Li2CaSi (P4/mmm)

Li2CaSi was derived from Li2CaSi (Fm-3m) by rearranging the Si and Ca atoms into a pattern of space group P4/mmm.

How was it computed?
The geometry is from PBE (VASP, 520 eV cutoff) under symmetry constraints. Values from the machine-learned potential SevenNet-l3i5 follow a separate relaxation.

Computing times, on virtual CPUs of a shared server
Method | k-points | One run
PBE (VASP) | 11×11×6 | 72 s on 1 CPU
SevenNet-l3i5 | n/a | under 1 s on 1 CPU
One run is the wall time to compute the 4-atom cell from scratch, at fixed geometry with those k-points, plus any analysis of its bands, orbitals and charges, which differs between methods.

The density of states is a broadened average over interpolated bands, and can be 20% or more from the value at the Fermi level itself. PBE: This metal's shear constants change too much with the k-mesh or smearing to give. The Fermi velocity is from interpolated bands, which at times puts it 10 to 20% too low.

What does the calculation predict?
Property | PBE | SevenNet-l3i5
Formation energy (eV/atom) | −0.002 | −0.090
Volume per atom (Å³) | 20.87 | 19.67
Bulk modulus (GPa) | 29 | 33
Density of states at E_F (states/eV per atom) | 0.69 | n/a
Highest phonon at Γ (cm⁻¹) | 410 | 380
Mean Fermi velocity (10⁵ m/s) | 3.7 | n/a

It has no band gap in PBE. With 14×14×8 k-points in place of 11×11×6, PBE gives a density of states at E_F of 0.78 states/eV per atom.

What has been measured?
A sample of this composition has been made, with a cell that fits Pmmn (Stoiber et al., 2017).

What is known of its stability?
At 0 K, PBE finds no imaginary vibration at the zone centre, though SevenNet-l3i5 finds it unstable, with imaginary vibration in a supercell of 32 atoms (down to 69i cm⁻¹).

Where are the atoms?
The crystal is tetragonal (P4/mmm). Its primitive cell in extended XYZ format, in Å:
4
Lattice="3.5521 0 0 0 3.5521 0 0 0 6.6162" pbc="T T T"
Li 1.776 1.776 1.232
Li 1.776 1.776 5.384
Si 0 0 0
Ca 0 0 3.308